Relaxed structures: Ba2ZrTiO6

Biaxial strain was applied to Ba2ZrTiO6 in the (100) plane. Positive strain is tensile. The atoms and the rest of the lattice relaxed, so that the only stress is the imposed one.

Ba2ZrTiO6 (Amm2), -2% biaxial strain in the (100) plane, relaxed in PBE:
{"group": "Amm2", "cell": {"a": 8.251, "b": 5.799, "c": 5.845}, "sites": [["Ba", "4c", 0.2587, 0, 0.9973], ["O", "4c", 0.2612, 0, 0.5146], ["O", "4d", 0, 0.2497, 0.7573], ["O", "4e", 0.5, 0.242, 0.2692], ["Ti", "2b", 0.5, 0, 0.4761], ["Zr", "2a", 0, 0, 0.5048]]}

Ba2ZrTiO6 (Amm2), -1% biaxial strain in the (100) plane, relaxed in PBE:
{"group": "Amm2", "cell": {"a": 8.197, "b": 5.858, "c": 5.905}, "sites": [["Ba", "4c", 0.2583, 0, 0.9954], ["O", "4c", 0.2611, 0, 0.5168], ["O", "4d", 0, 0.2498, 0.7578], ["O", "4e", 0.5, 0.2398, 0.2703], ["Ti", "2b", 0.5, 0, 0.4726], ["Zr", "2a", 0, 0, 0.5045]]}

Ba2ZrTiO6 (Amm2), +1% biaxial strain in the (100) plane, relaxed in PBE:
{"group": "Amm2", "cell": {"a": 8.092, "b": 5.976, "c": 6.024}, "sites": [["Ba", "4c", 0.2425, 0, 0.9907], ["O", "4c", 0.2388, 0, 0.522], ["O", "4d", 0, 0.2355, 0.2721], ["O", "4e", 0.5, 0.2497, 0.2596], ["Ti", "2a", 0, 0, 0.4665], ["Zr", "2b", 0.5, 0, 0.5025]]}

Ba2ZrTiO6 (Amm2), +2% biaxial strain in the (100) plane, relaxed in PBE (doubtful):
{"group": "Amm2", "cell": {"a": 8.04, "b": 6.035, "c": 6.084}, "sites": [["Ba", "4c", 0.2572, 0, 0.9877], ["O", "4c", 0.2613, 0, 0.525], ["O", "4d", 0, 0.2492, 0.2611], ["O", "4e", 0.5, 0.2333, 0.2729], ["Ti", "2b", 0.5, 0, 0.4637], ["Zr", "2a", 0, 0, 0.5004]]}

Ba2ZrTiO6 (Amm2), +2% biaxial strain in the (100) plane, other dimensions held, relaxed in PBE:
{"group": "Amm2", "cell": {"a": 8.144, "b": 6.035, "c": 6.084}, "sites": [["Ba", "4c", 0.2573, 0, 0.9877], ["O", "4c", 0.261, 0, 0.5227], ["O", "4d", 0, 0.2498, 0.2615], ["O", "4e", 0.5, 0.2337, 0.2743], ["Ti", "2b", 0.5, 0, 0.4644], ["Zr", "2a", 0, 0, 0.5009]]}
